Relaxed structures: SnCdTe2

Biaxial strain was applied to SnCdTe2 in the (0001) plane. Positive strain is tensile. Indices refer to the conventional cell of the ordered crystal (P3m1). The atoms and the rest of the lattice relaxed, so that the only stress is the imposed one.

SnCdTe2 (P3m1), relaxed in vdW-DF3-opt2 (Quantum ESPRESSO):
{"group": "P3m1", "cell": {"a": 4.501, "c": 16.688}, "sites": [["Cd", "1a", 0, 0, 0.3968], ["Cd", "1b", "1/3", "2/3", 0.1034], ["Sn", "1a", 0, 0, 0.5722], ["Sn", "1b", "1/3", "2/3", 0.9279], ["Te", "1b", "1/3", "2/3", 0.3452], ["Te", "1b", "1/3", "2/3", 0.6607], ["Te", "1c", "2/3", "1/3", 0.1549], ["Te", "1c", "2/3", "1/3", 0.8389]]}

SnCdTe2 (P3m1), -1.5% biaxial strain in the (0001) plane, relaxed in r2SCAN+rVV10 (our DFT code):
{"group": "P3m1", "cell": {"a": 4.418, "c": 17.134}, "sites": [["Cd", "1a", 0, 0, 0.3991], ["Cd", "1b", "1/3", "2/3", 0.1009], ["Sn", "1a", 0, 0, 0.5687], ["Sn", "1b", "1/3", "2/3", 0.9313], ["Te", "1b", "1/3", "2/3", 0.3451], ["Te", "1b", "1/3", "2/3", 0.657], ["Te", "1c", "2/3", "1/3", 0.1551], ["Te", "1c", "2/3", "1/3", 0.8427]]}

SnCdTe2 (P3m1), -1.5% biaxial strain in the (0001) plane, relaxed in rVV10 (our DFT code):
{"group": "P3m1", "cell": {"a": 4.499, "c": 17.075}, "sites": [["Cd", "1a", 0, 0, 0.3986], ["Cd", "1b", "1/3", "2/3", 0.1014], ["Sn", "1a", 0, 0, 0.5723], ["Sn", "1b", "1/3", "2/3", 0.9277], ["Te", "1b", "1/3", "2/3", 0.343], ["Te", "1b", "1/3", "2/3", 0.6621], ["Te", "1c", "2/3", "1/3", 0.1574], ["Te", "1c", "2/3", "1/3", 0.8374]]}

SnCdTe2 (P3m1), -1.5% biaxial strain in the (0001) plane, relaxed in LDA (GPAW):
{"group": "P3m1", "cell": {"a": 4.347, "c": 16.323}, "sites": [["Cd", "1a", 0, 0, 0.3999], ["Cd", "1b", "1/3", "2/3", 0.1001], ["Sn", "1a", 0, 0, 0.572], ["Sn", "1b", "1/3", "2/3", 0.928], ["Te", "1b", "1/3", "2/3", 0.3425], ["Te", "1b", "1/3", "2/3", 0.6643], ["Te", "1c", "2/3", "1/3", 0.1579], ["Te", "1c", "2/3", "1/3", 0.8353]]}

SnCdTe2 (P3m1), +1.5% biaxial strain in the (0001) plane, relaxed in r2SCAN+rVV10 (our DFT code):
{"group": "P3m1", "cell": {"a": 4.552, "c": 16.629}, "sites": [["Cd", "1a", 0, 0, 0.394], ["Cd", "1b", "1/3", "2/3", 0.1064], ["Sn", "1a", 0, 0, 0.5703], ["Sn", "1b", "1/3", "2/3", 0.9298], ["Te", "1b", "1/3", "2/3", 0.3479], ["Te", "1b", "1/3", "2/3", 0.6566], ["Te", "1c", "2/3", "1/3", 0.1518], ["Te", "1c", "2/3", "1/3", 0.8431]]}

SnCdTe2 (P3m1), +1.5% biaxial strain in the (0001) plane, relaxed in rVV10 (our DFT code):
{"group": "P3m1", "cell": {"a": 4.636, "c": 16.57}, "sites": [["Cd", "1a", 0, 0, 0.3937], ["Cd", "1b", "1/3", "2/3", 0.1066], ["Sn", "1a", 0, 0, 0.574], ["Sn", "1b", "1/3", "2/3", 0.9262], ["Te", "1b", "1/3", "2/3", 0.3454], ["Te", "1b", "1/3", "2/3", 0.662], ["Te", "1c", "2/3", "1/3", 0.154], ["Te", "1c", "2/3", "1/3", 0.8379]]}

SnCdTe2 (P3m1), +1.5% biaxial strain in the (0001) plane, relaxed in LDA (GPAW):
{"group": "P3m1", "cell": {"a": 4.479, "c": 15.837}, "sites": [["Cd", "1a", 0, 0, 0.395], ["Cd", "1b", "1/3", "2/3", 0.1055], ["Sn", "1a", 0, 0, 0.574], ["Sn", "1b", "1/3", "2/3", 0.9264], ["Te", "1b", "1/3", "2/3", 0.3454], ["Te", "1b", "1/3", "2/3", 0.6644], ["Te", "1c", "2/3", "1/3", 0.1537], ["Te", "1c", "2/3", "1/3", 0.8357]]}

SnCdTe2 (P3m1), +3% biaxial strain in the (0001) plane, relaxed in r2SCAN+rVV10 (our DFT code):
{"group": "P3m1", "cell": {"a": 4.619, "c": 16.339}, "sites": [["Cd", "1a", 0, 0, 0.3911], ["Cd", "1b", "1/3", "2/3", 0.1099], ["Sn", "1a", 0, 0, 0.5713], ["Sn", "1b", "1/3", "2/3", 0.9291], ["Te", "1b", "1/3", "2/3", 0.3487], ["Te", "1b", "1/3", "2/3", 0.6567], ["Te", "1c", "2/3", "1/3", 0.15], ["Te", "1c", "2/3", "1/3", 0.8432]]}

SnCdTe2 (P3m1), +3% biaxial strain in the (0001) plane, relaxed in rVV10 (our DFT code):
{"group": "P3m1", "cell": {"a": 4.705, "c": 16.285}, "sites": [["Cd", "1a", 0, 0, 0.3908], ["Cd", "1b", "1/3", "2/3", 0.1101], ["Sn", "1a", 0, 0, 0.5749], ["Sn", "1b", "1/3", "2/3", 0.9255], ["Te", "1b", "1/3", "2/3", 0.346], ["Te", "1b", "1/3", "2/3", 0.662], ["Te", "1c", "2/3", "1/3", 0.1524], ["Te", "1c", "2/3", "1/3", 0.8381]]}

SnCdTe2 (P3m1), +3% biaxial strain in the (0001) plane, relaxed in LDA (GPAW):
{"group": "P3m1", "cell": {"a": 4.545, "c": 15.551}, "sites": [["Cd", "1a", 0, 0, 0.3921], ["Cd", "1b", "1/3", "2/3", 0.1092], ["Sn", "1a", 0, 0, 0.575], ["Sn", "1b", "1/3", "2/3", 0.9256], ["Te", "1b", "1/3", "2/3", 0.346], ["Te", "1b", "1/3", "2/3", 0.6646], ["Te", "1c", "2/3", "1/3", 0.1515], ["Te", "1c", "2/3", "1/3", 0.836]]}

SnCdTe2 (P3m1), +3% biaxial strain in the (0001) plane, relaxed in vdW-DF3-opt2 (Quantum ESPRESSO):
{"group": "P3m1", "cell": {"a": 4.637, "c": 16.149}, "sites": [["Cd", "1a", 0, 0, 0.3912], ["Cd", "1b", "1/3", "2/3", 0.1098], ["Sn", "1a", 0, 0, 0.5738], ["Sn", "1b", "1/3", "2/3", 0.9266], ["Te", "1b", "1/3", "2/3", 0.347], ["Te", "1b", "1/3", "2/3", 0.6606], ["Te", "1c", "2/3", "1/3", 0.1514], ["Te", "1c", "2/3", "1/3", 0.8396]]}

SnCdTe2 (P3m1), +3% biaxial strain in the (0001) plane, other dimensions held, relaxed in r2SCAN+rVV10 (our DFT code):
{"group": "P3m1", "cell": {"a": 4.619, "c": 16.891}, "sites": [["Cd", "1a", 0, 0, 0.3929], ["Cd", "1b", "1/3", "2/3", 0.1078], ["Sn", "1a", 0, 0, 0.5691], ["Sn", "1b", "1/3", "2/3", 0.9311], ["Te", "1b", "1/3", "2/3", 0.3508], ["Te", "1b", "1/3", "2/3", 0.6526], ["Te", "1c", "2/3", "1/3", 0.1485], ["Te", "1c", "2/3", "1/3", 0.8473]]}

SnCdTe2 (P3m1), +3% biaxial strain in the (0001) plane, other dimensions held, relaxed in rVV10 (our DFT code):
{"group": "P3m1", "cell": {"a": 4.705, "c": 16.832}, "sites": [["Cd", "1a", 0, 0, 0.3932], ["Cd", "1b", "1/3", "2/3", 0.1075], ["Sn", "1a", 0, 0, 0.574], ["Sn", "1b", "1/3", "2/3", 0.9262], ["Te", "1b", "1/3", "2/3", 0.3484], ["Te", "1b", "1/3", "2/3", 0.6595], ["Te", "1c", "2/3", "1/3", 0.1506], ["Te", "1c", "2/3", "1/3", 0.8405]]}

SnCdTe2 (P3m1), +3% biaxial strain in the (0001) plane, other dimensions held, relaxed in LDA (GPAW):
{"group": "P3m1", "cell": {"a": 4.545, "c": 16.093}, "sites": [["Cd", "1a", 0, 0, 0.3952], ["Cd", "1b", "1/3", "2/3", 0.1056], ["Sn", "1a", 0, 0, 0.5742], ["Sn", "1b", "1/3", "2/3", 0.9263], ["Te", "1b", "1/3", "2/3", 0.3495], ["Te", "1b", "1/3", "2/3", 0.6619], ["Te", "1c", "2/3", "1/3", 0.149], ["Te", "1c", "2/3", "1/3", 0.8385]]}
